Relaxed structures from a DFT study of InGaZnO4 (R3m) with Hf on 11.1% of the In sites (1.4×10²¹ cm⁻³); crystal with Ga and Zn in separate layers, periodic array of neutral dopants, at the undoped r2SCAN lattice

They can include metastable forms, forms that only their symmetry keeps from distorting, and reference structures, such as a clean host or a free molecule. Many lattices were held, and may come from another functional.

A doped cell (9 Ga, 1 Hf, 8 In, 36 O and 9 Zn atoms), relaxed in r2SCAN on the undoped crystal's lattice:
63
Lattice="-4.966 8.6013 0 9.932 0 0 4.966 -0.9557 -8.5883" pbc="T T T"
Zn 1.655 4.786 -8.586
O 4.961 6.695 -8.06
O 8.282 6.695 -8.061
O 4.968 0.95 -8.036
O 8.274 0.949 -8.036
O 11.587 0.953 -8.046
O 3.31 3.824 -8.045
O 6.621 3.821 -8.037
O 9.932 3.824 -8.046
O 1.655 6.697 -8.028
Ga 4.963 0.953 -6.06
Ga 8.28 0.953 -6.06
Ga 11.587 0.955 -6.09
O 3.305 1.909 -6.069
O 9.937 1.91 -6.07
Ga 3.309 3.824 -6.069
Ga 6.621 3.828 -6.061
Ga 9.934 3.825 -6.069
O 1.655 4.778 -6.087
O 4.965 4.787 -6.07
O 8.277 4.787 -6.07
Ga 1.655 6.688 -6.063
Ga 4.964 6.689 -6.096
Ga 8.278 6.689 -6.096
O -0.009 7.641 -6.058
O 3.319 7.641 -6.057
O 6.621 7.641 -6.07
O 6.621 1.912 -6.049
O 1.655 0.885 -4.106
O 4.946 0.946 -4.089
O 8.296 0.946 -4.089
O 0.002 3.825 -4.112
O 3.31 3.825 -4.111
O 6.621 3.846 -4.087
O -1.72 6.723 -4.104
O 1.655 6.684 -4.11
O 5.03 6.723 -4.104
Hf 6.621 7.643 -3.08
In 3.314 1.924 -3.039
In 6.621 1.912 -3.038
In 9.928 1.925 -3.039
In 1.655 4.776 -3.039
In 4.959 4.769 -3.034
In 8.284 4.769 -3.035
In 0.011 7.643 -3.043
In 3.299 7.643 -3.042
O 3.212 -0.056 -2.003
O 10.031 -0.055 -2.003
O 6.621 0 -1.985
O 1.656 2.848 -1.989
O 4.966 2.866 -1.976
O 8.277 2.866 -1.976
O -0.014 5.743 -1.994
O 3.325 5.743 -1.993
O 6.622 5.849 -1.995
Zn 0.009 0.002 -0.013
Zn 3.302 0.002 -0.013
Zn 6.621 0.003 -0.023
Zn 1.655 2.866 -0.011
Zn 4.963 2.867 -0.008
Zn 8.28 2.867 -0.008
Zn 0 5.731 -0.017
Zn 3.31 5.731 -0.018
